Trigonal LiFePO4 from first principles

This crystal was built from LiNiPO4 (R-3) by replacing Ni by Fe.

Method
We optimised the atoms and lattice with plane-wave PBE in VASP, keeping the symmetry. For comparison we relaxed it with the machine-learned potential PET-OMat-S.

Computing times, on virtual CPUs of a shared server
Method | k-points | One run
PBE (VASP) | 8×8×8 | 3.1 min on 12 CPUs
PET-OMat-S | n/a | under 1 s on 1 CPU
One run is the wall time to compute the 14-atom cell from scratch, at fixed geometry with those k-points, plus any analysis of its bands, orbitals and charges, which differs between methods.

PBE often misses the gap of magnetic compounds like this one. The formation energy's elemental references include orthorhombic P. Bulk LiFePO4 was computed with one antiparallel order, which can lower its symmetry. At its relaxed geometry under PBE, the parallel order ends about 325 meV per magnetic atom lower, so the moment, gap and stability given are not the ground state's.

Structure
data_LiFePO4
_symmetry_space_group_name_H-M 'R-3'
_symmetry_Int_Tables_number 148
_cell_length_a 4.91
_cell_length_b 4.91
_cell_length_c 23.564
_cell_angle_alpha 90
_cell_angle_beta 90
_cell_angle_gamma 120
loop_
_atom_site_label
_atom_site_fract_x
_atom_site_fract_y
_atom_site_fract_z
Li1 0 0 0.2816
O1 0 0 0.3591
O2 0.02 0.3767 0.1126
P1 0 0 0.4226
Fe1 0 0 0.1585

Li has 4 O at 1.83 to 2.18 Å; Fe has 6 O at 2.10 to 2.20 Å; P has 4 O at 1.50 to 1.58 Å.

Stability
At 0 K, PET-OMat-S finds no imaginary vibration in a supercell of 56 atoms.

Properties
Property | Method and value
Formation energy (eV/atom) | PBE gives −1.887
Volume per atom (Å³) | PBE gives 11.71, PET-OMat-S gives 11.91
Bulk modulus (GPa) | PET-OMat-S gives 77

It has no band gap in PBE.

Experiment
A sample of this composition has been made, with a cell that fits Pnma (Sundarayya et al., 2013).